Relaxed structures: Ga2AsSb

In Ga2AsSb, one As atom in 7 was replaced by Si, P or Ge. All runs used one cell of 28 atoms, in which the atoms and the lattice relaxed.

Si substituting for As in Ga2AsSb (R3m), 1 in 7, relaxed in r2SCAN:
{"group": "R3", "cell": {"a": 10.989, "c": 20.595}, "sites": [["As", "9b", 0.0473, 0.2388, 0.4351], ["As", "9b", 0.1436, 0.7153, 0.7679], ["Ga", "3a", 0, 0, 0.1375], ["Ga", "3a", 0, 0, 0.652], ["Ga", "9b", 0.0464, 0.2306, 0.8032], ["Ga", "9b", 0.0487, 0.2389, 0.3164], ["Ga", "9b", 0.1423, 0.7141, 0.1376], ["Ga", "9b", 0.1434, 0.7142, 0.649], ["Sb", "3a", 0, 0, 0.2671], ["Sb", "9b", 0.048, 0.2395, 0.933], ["Sb", "9b", 0.1437, 0.7135, 0.2666], ["Si", "3a", 0, 0, 0.7674]]}

Si substituting for As in Ga2AsSb (R3m), 1 in 7, relaxed in PBEsol:
{"group": "R3", "cell": {"a": 10.954, "c": 20.549}, "sites": [["As", "9b", 0.0472, 0.239, 0.4353], ["As", "9b", 0.1437, 0.7155, 0.768], ["Ga", "3a", 0, 0, 0.1375], ["Ga", "3a", 0, 0, 0.6521], ["Ga", "9b", 0.0465, 0.2309, 0.8031], ["Ga", "9b", 0.0489, 0.239, 0.3165], ["Ga", "9b", 0.1422, 0.7139, 0.1375], ["Ga", "9b", 0.1435, 0.7142, 0.649], ["Sb", "3a", 0, 0, 0.2669], ["Sb", "9b", 0.0481, 0.2397, 0.9327], ["Sb", "9b", 0.1437, 0.7134, 0.2665], ["Si", "3a", 0, 0, 0.7676]]}

P substituting for As in Ga2AsSb (R3m), 1 in 7, relaxed in r2SCAN:
{"group": "R3", "cell": {"a": 11.022, "c": 20.435}, "sites": [["As", "9b", 0.0491, 0.2399, 0.8625], ["As", "9b", 0.1423, 0.7154, 0.1966], ["Ga", "3a", 0, 0, 0.08], ["Ga", "3a", 0, 0, 0.5669], ["Ga", "9b", 0.046, 0.2314, 0.2326], ["Ga", "9b", 0.0477, 0.2386, 0.7425], ["Ga", "9b", 0.1424, 0.7138, 0.0767], ["Ga", "9b", 0.144, 0.7151, 0.5668], ["P", "3a", 0, 0, 0.1962], ["Sb", "3a", 0, 0, 0.6963], ["Sb", "9b", 0.047, 0.2369, 0.3625], ["Sb", "9b", 0.1439, 0.7137, 0.6967]]}

Ge substituting for As in Ga2AsSb (R3m), 1 in 7, relaxed in r2SCAN:
{"group": "R3", "cell": {"a": 11.008, "c": 20.606}, "sites": [["As", "9b", 0.0467, 0.2381, 0.8638], ["As", "9b", 0.1437, 0.7147, 0.1963], ["Ga", "3a", 0, 0, 0.0789], ["Ga", "3a", 0, 0, 0.566], ["Ga", "9b", 0.0471, 0.2336, 0.2322], ["Ga", "9b", 0.0487, 0.2386, 0.745], ["Ga", "9b", 0.1419, 0.7137, 0.5661], ["Ga", "9b", 0.1435, 0.7143, 0.0774], ["Ge", "3a", 0, 0, 0.1961], ["Sb", "3a", 0, 0, 0.6957], ["Sb", "9b", 0.0482, 0.2399, 0.3619], ["Sb", "9b", 0.1431, 0.7138, 0.6951]]}
